Orthorhombic Ni5Cu3 from first principles

Ni5Cu3 was built from Pt5Cu3 (Cmmm) by replacing Pt by Ni.

How was it computed?
Structure relaxed by r2SCAN in our DFT code. Also run on that structure: PBEsol+SOC (VASP). Relaxed separately: PBEsol (our DFT code).

Computing times, on virtual CPUs of a shared AMD EPYC server
Method | k-points | One run
r2SCAN (our DFT code) | 7×7×10 | 2.2 min on 1 CPU
PBEsol (our DFT code) | 7×7×10 | 73 s on 1 CPU
PBEsol+SOC (VASP) | 7×7×10 | not given
r2SCAN+rVV10 (our DFT code) | 7×7×10 | 1.8 min on 2 CPUs
One run is the wall time to compute the 8-atom cell from scratch, at fixed geometry with those k-points, plus any analysis of its bands, orbitals and charges, which differs between methods.

r2SCAN tends to overstate a metal's moments. The density of states is a broadened average over interpolated bands, and can be 20% or more from the value at the Fermi level itself. Bulk Ni5Cu3 was computed with parallel spins. At its relaxed geometry under PBEsol, one antiparallel start ends within 15 meV per magnetic atom, so the true order is left open. That test may not hold for r2SCAN, which finds much larger moments.

Where are the atoms?
The crystal is orthorhombic (Cmmm). Its primitive cell in extended XYZ format, in Å:
8
Lattice="3.5228 -3.5177 0 3.5228 3.5177 0 0 0 3.4898" pbc="T T T"
Cu 3.523 0 0
Cu 3.523 -1.746 1.745
Cu 3.523 1.746 1.745
Ni 0 0 0
Ni 1.761 1.759 0
Ni 1.761 -1.759 0
Ni 1.723 0 1.745
Ni 5.323 0 1.745

What is known of its stability?
At 0 K, PBEsol finds no imaginary vibration at the zone centre. In r2SCAN it is unstable against its elements.

What does the calculation predict?
Property | r2SCAN | PBEsol | PBEsol+SOC
Formation energy (eV/atom) | 0.063 | 0.043 | n/a
Spin moment per atom (μB) | 0.35 | 0.22 | 0.22
Volume per atom (Å³) | 10.81 | 10.68 | n/a
Bulk modulus (GPa) | 196 | 206 | n/a
Density of states at E_F (states/eV per atom) | 0.87 | 1.24 | 1.27
Shear modulus (GPa) | 78 | 83 | n/a

It has no band gap in r2SCAN, and the states at the Fermi level are mainly Ni d.